Relaxed structures: PuRh3

Films of PuRh3 with (111) faces were cut to different thicknesses. Each has the bulk's composition, and bare surfaces. The in-plane lattice was held at the bulk's, and all atoms relaxed.

PuRh3 (Pm-3m), relaxed in r2SCAN:
{"group": "Pm-3m", "cell": {"a": 3.969}, "sites": [["Pu", "1a", 0, 0, 0], ["Rh", "3c", 0, 0.5, 0.5]]}

The (111) surface of PuRh3 (Pm-3m), 4.5 Å film, relaxed in r2SCAN:
8
Lattice="5.6136 0 0 -2.8068 4.8615 0 0 0 15.2719" pbc="T T F"
Pu 2.807 1.621 6.308
Rh 0 1.684 6.614
Rh -1.348 4.02 6.614
Rh 1.348 4.02 6.614
Rh 1.458 0.842 8.658
Rh 4.155 0.842 8.658
Rh 2.807 3.178 8.658
Pu 0 3.241 8.964

The (111) surface of PuRh3 (Pm-3m), 4.5 Å film, relaxed in PBEsol:
8
Lattice="5.5648 0 0 -2.7824 4.8193 0 0 0 15.2719" pbc="T T F"
Pu 2.782 1.606 6.328
Rh 0 1.668 6.617
Rh -1.338 3.985 6.617
Rh 1.338 3.985 6.617
Rh 1.445 0.834 8.655
Rh 4.12 0.834 8.655
Rh 2.782 3.151 8.655
Pu 0 3.213 8.944

The (111) surface of PuRh3 (Pm-3m), 6.8 Å film, relaxed in r2SCAN:
12
Lattice="5.6136 0 0 -2.8068 4.8615 0 0 0 17.5438" pbc="T T F"
Pu 2.807 1.621 6.288
Rh 0 1.653 6.601
Rh -1.376 4.035 6.601
Rh 1.376 4.035 6.601
Rh 1.403 0.81 8.772
Rh 4.21 0.81 8.772
Pu 0 3.241 8.772
Rh 2.807 3.241 8.772
Rh -1.376 2.447 10.942
Rh 1.376 2.447 10.942
Rh 0 4.829 10.942
Pu 0 0 11.256

The (111) surface of PuRh3 (Pm-3m), 6.8 Å film, relaxed in PBEsol:
12
Lattice="5.5648 0 0 -2.7824 4.8193 0 0 0 17.5438" pbc="T T F"
Pu 2.782 1.606 6.379
Rh 0 1.632 6.594
Rh -1.369 4.003 6.594
Rh 1.369 4.003 6.594
Rh 1.391 0.803 8.772
Rh 4.174 0.803 8.772
Pu 0 3.213 8.772
Rh 2.782 3.213 8.772
Rh -1.369 2.423 10.95
Rh 1.369 2.423 10.95
Rh 0 4.793 10.95
Pu 0 0 11.165

The (111) surface of PuRh3 (Pm-3m), 9.1 Å film, relaxed in r2SCAN:
16
Lattice="5.6136 0 0 -2.8068 4.8615 0 0 0 19.8157" pbc="T T F"
Pu 2.807 1.621 6.309
Rh 0 1.64 6.582
Rh -1.387 4.042 6.582
Rh 1.387 4.042 6.582
Pu 0 3.241 8.747
Rh 1.399 0.808 8.796
Rh 4.214 0.808 8.796
Rh 2.807 3.246 8.796
Rh -1.399 2.433 11.02
Rh 1.399 2.433 11.02
Rh 0 4.857 11.02
Pu 0 0 11.069
Rh 0 1.601 13.233
Rh -1.42 4.061 13.233
Rh 1.42 4.061 13.233
Pu 2.807 1.621 13.506

The (111) surface of PuRh3 (Pm-3m), 9.1 Å film, relaxed in PBEsol:
16
Lattice="5.5648 0 0 -2.7824 4.8193 0 0 0 19.8157" pbc="T T F"
Pu 2.782 1.606 6.361
Rh 0 1.636 6.595
Rh -1.365 4.001 6.595
Rh 1.365 4.001 6.595
Rh 1.396 0.806 8.773
Rh 4.168 0.806 8.773
Pu 0 3.213 8.803
Rh 2.782 3.207 8.773
Pu 0 0 11.013
Rh 2.782 0.006 11.042
Rh 1.396 2.407 11.042
Rh 4.168 2.407 11.042
Rh 0 1.576 13.221
Rh -1.417 4.031 13.221
Rh 1.417 4.031 13.221
Pu 2.782 1.606 13.455

The (111) surface of PuRh3 (Pm-3m), 11.4 Å film, relaxed in r2SCAN:
20
Lattice="5.6136 0 0 -2.8068 4.8615 0 0 0 22.0876" pbc="T T F"
Pu 2.807 1.621 6.286
Rh 0 1.644 6.572
Rh -1.383 4.04 6.572
Rh 1.383 4.04 6.572
Pu 0 3.241 8.748
Rh 1.404 0.811 8.772
Rh 4.209 0.811 8.772
Rh 2.807 3.24 8.772
Pu 0 0 11.044
Rh 2.807 0 11.044
Rh -1.403 2.431 11.044
Rh 1.403 2.431 11.044
Rh 0 1.622 13.315
Pu 2.807 1.621 13.34
Rh -1.402 4.051 13.315
Rh 1.402 4.051 13.315
Rh 1.424 0.822 15.516
Rh 4.19 0.822 15.516
Rh 2.807 3.218 15.516
Pu 0 3.241 15.802

The (111) surface of PuRh3 (Pm-3m), 11.4 Å film, relaxed in PBEsol:
20
Lattice="5.5648 0 0 -2.7824 4.8193 0 0 0 22.0876" pbc="T T F"
Pu 2.782 1.606 6.379
Rh 0 1.635 6.595
Rh -1.367 4.002 6.595
Rh 1.367 4.002 6.595
Rh 1.399 0.808 8.774
Rh 4.165 0.808 8.774
Pu 0 3.213 8.8
Rh 2.782 3.203 8.774
Pu 0 0 11.044
Rh 2.782 0 11.044
Rh -1.391 2.41 11.044
Rh 1.391 2.41 11.044
Rh 0 1.616 13.314
Pu 2.782 1.606 13.288
Rh -1.383 4.011 13.314
Rh 1.383 4.011 13.314
Rh 1.416 0.817 15.493
Rh 4.149 0.817 15.493
Rh 2.782 3.184 15.493
Pu 0 3.213 15.708
